In3Al3NSb5 (P3m1)

This crystal was built from Ga3Al3PSb5 (P3m1; itself made from AlSb by substitution) by replacing Ga by In, then replacing P by N.

We optimised the atoms and lattice with plane-wave LDA in VASP, keeping the symmetry. For comparison we relaxed it with the machine-learned potential PET-MAD-S 1.6.

Computing times, on virtual CPUs of a shared server
Method | k-points | One run
LDA (VASP) | 9×9×2 | 5.5 min on 1 CPU
HSE03 (VASP) | 5×5×1 | 6.1 min on 8 CPUs
PET-MAD-S 1.6 | n/a | under 1 s on 1 CPU
One run is the wall time to compute the 12-atom cell from scratch, at fixed geometry with those k-points, plus any analysis of its bands, orbitals and charges, which differs between methods.

A machine-learned potential finds that this structure, once disturbed, distorts and gains at least 211 meV per atom. The density of states is a broadened average over interpolated bands, and can be 20% or more from the value at the Fermi level itself.

The crystal is trigonal (P3m1). Its primitive cell in extended XYZ format, in Å:
12
Lattice="4.274 0 0 -2.137 3.7014 0 0 0 21.2439" pbc="T T T"
Al 0 0 0.368
Al 0 0 10.593
Al 2.137 1.234 18.064
N 0 2.468 0.714
In 0 2.468 2.832
In 2.137 1.234 6.798
In 0 2.468 14.281
Sb 2.137 1.234 4.051
Sb 0 0 7.953
Sb 0 2.468 11.503
Sb 2.137 1.234 15.418
Sb 0 0 18.956

At 0 K, PET-MAD-S 1.6 finds it unstable, with imaginary vibration at the zone centre (down to 210i cm⁻¹). In LDA it is unstable against its elements.

Formation energy (eV/atom): LDA gives 0.084, PET-MAD-S 1.6 gives 0.007
Volume per atom (Å³): LDA gives 28.01, PET-MAD-S 1.6 gives 28.82
Density of states within 0.4 eV of E_F (states/eV per atom): LDA gives 0.15

It has no band gap in LDA.